Crystal record: NbS2H (R3m)

The starting structure is a calculated one from the Alexandria database (agm005677108).

How was it computed?
We optimised the atoms and lattice with plane-wave r2SCAN+D3(BJ) in VASP, keeping the symmetry. For comparison we relaxed it with the hybrid HSE06+D3(BJ) (VASP).

Computing times, on virtual CPUs of a shared Intel Xeon server
Method | k-points | One run
r2SCAN+D3(BJ) (VASP) | 10×10×10 | not given
r2SCAN+rVV10 (VASP) | 10×10×10 | not given
DSH (VASP) | 6×6×6 | not given
HSE06+D3(BJ) (VASP) | 5×5×5 | not given
RPA@r2SCAN (VASP) | n/a | not given
PBEsol+DMFT (w2dynamics) | 12×12×12 | 11 min on 8 CPUs
One run is the wall time to compute the 4-atom cell from scratch, at fixed geometry with those k-points, plus any analysis of its bands, orbitals and charges, which differs between methods. One run of DSH (VASP) leaves out the run for its permittivity. Semilocal runs correct the energies, forces and stresses of HSE06+D3(BJ) (VASP) for a coarse k-mesh, and a single run's time leaves them out. The RPA's time for a cell covers about twenty starts of its program, on the primitive cell and several k-meshes, which count as one run. DMFT's k-points and times are for primitive cells, which can have fewer atoms, and one run covers its bands and all the iterations of its loop.

The formation energy's elemental references include the S8 molecule. A mobility here is the drift mobility that phonons alone allow, with no impurities, defects or alloy disorder; a Hall mobility can be 0.6 to 2 times that. It is from the Boltzmann equation at the r2SCAN+D3(BJ) geometry, with bands fitted to a separate HSE06 run and spin–orbit coupling added. The phonons and couplings are PBEsol's, as the program for them takes no meta-GGA. The phonons are adjusted to match the speeds of sound and zone-centre vibrations of r2SCAN+D3(BJ) (VASP), and PBEsol's permittivity is lowered by a rule tuned to measured ones. In tests with r2SCAN the mobility was 0.7 to 1.2 times the highest measured one for the purest crystals (Si, Ge, GaAs and InP). Across 33 crystals this ratio was typically 1.3, as it was with PBEsol, and between 0.8 and 5 in four cases out of five. A change of under about 10% can be numerical. HSE06+D3(BJ) (VASP): In tests on layered crystals, this functional made a layer's own lattice about 1% too small, and put the layers about 3% too close. The HSE06+D3(BJ) k-mesh is coarse, which can put its gap about 0.05 eV off.

Where are the atoms?
data_NbS2H
_symmetry_space_group_name_H-M 'R3m'
_symmetry_Int_Tables_number 160
_cell_length_a 3.322
_cell_length_b 3.322
_cell_length_c 18.732
_cell_angle_alpha 90
_cell_angle_beta 90
_cell_angle_gamma 120
loop_
_atom_site_label
_atom_site_fract_x
_atom_site_fract_y
_atom_site_fract_z
H1 0 0 0.3331
S1 0 0 0.5797
S2 0 0 0.7537
Nb1 0 0 0.0001

What does the calculation predict?
Property | r2SCAN+D3(BJ) | HSE06+D3(BJ)
Band gap (eV) | 1.88 | 2.22
Formation energy (eV/atom) | −1.047 | −1.063
Volume per atom (Å³) | 14.92 | 13.92
Electron mobility at 300 K (mean over directions), in cm²/(V s) | 175 | n/a

In r2SCAN+D3(BJ) the gap is indirect; the valence edge is mainly S p; the conduction edge is mainly Nb d and S p. Local-orbital vdW-DF in the program SIESTA disagrees on the volume per atom, giving 16.32 Å³. Dynamical mean-field theory (PBEsol+DMFT in w2dynamics; U = 3 eV and J = 0.48 eV on Nb d; a static U of 3 eV on S p) describes the paramagnet at 600 K. Such results depend on U and J, and a gap is typically 0.6 eV off. The paramagnet is an insulator, whose states are 12% Nb d just below the gap and 66% just above. It has a gap of about 1.7 eV and no large unscreened d moment.

What is known of its stability?
At 0 K, r2SCAN+D3(BJ) finds no imaginary vibration at the zone centre. The RPA's numerical error is about 5 meV per atom in a crystal with a clear gap and 15 in one without, or at times three times that, so it doesn't resolve smaller differences. In RPA@r2SCAN (VASP), at the r2SCAN+D3(BJ) geometry, this crystal's formation energy from the elements is −0.994 eV/atom.